Crystal record: MoIrCuAl6 (I4mm)

MoIrCuAl6 was modelled from MoRuCuAl6 (Fmm2; itself made from Al2Cu by substitution) by replacing Ru by Ir.

Method
The DFT code relaxed the cell in LDA, with the DFT code's soft PAW datasets, plane waves to 420 eV, Gaussian smearing of 0.1 eV. A copy was also relaxed with the machine-learned potential PET-OMat-S and r2SCAN.

Computing times, on virtual CPUs of a shared Intel Xeon (Granite Rapids) server
Method | k-points | One run
LDA | 8×8×8 | 70 s on 1 CPU
r2SCAN | 8×8×8 | 48 s on 1 CPU
PET-OMat-S | n/a | under 1 s on 1 CPU
One run is the wall time to compute the 9-atom cell from scratch, at fixed geometry with those k-points, plus any analysis of its bands, orbitals and charges, which differs between methods.

The density of states is a broadened average over interpolated bands, and can be 20% or more from the value at the Fermi level itself.

Structure
The crystal is tetragonal (I4mm). Its primitive cell in POSCAR format:
MoIrCuAl6
1.0
2.818 2.818 0
-2.818 2.818 0
2.818 0 9.3361
Al Cu Mo Ir
6 1 1 1
Direct
0.5819 0.9181 0.8361
0.0819 0.4181 0.8361
0.2425 0.2575 0.5149
0.7425 0.7575 0.5149
0.9253 0.5747 0.1495
0.4253 0.0747 0.1495
0.5053 0.4947 0.9894
0.8357 0.1643 0.3285
0.1595 0.8405 0.6811

Properties
Property | LDA | PET-OMat-S | r2SCAN
Formation energy (eV/atom) | −0.180 | −0.173 | −0.204
Volume per atom (Å³) | 16.48 | 17.33 | 17.01
Bulk modulus (GPa) | n/a | 106 | n/a
Density of states at E_F (states/eV per atom) | 0.41 | n/a | 0.38

It has no band gap in LDA.

Stability
At 0 K, PET-OMat-S finds no imaginary vibration in a supercell of 36 atoms.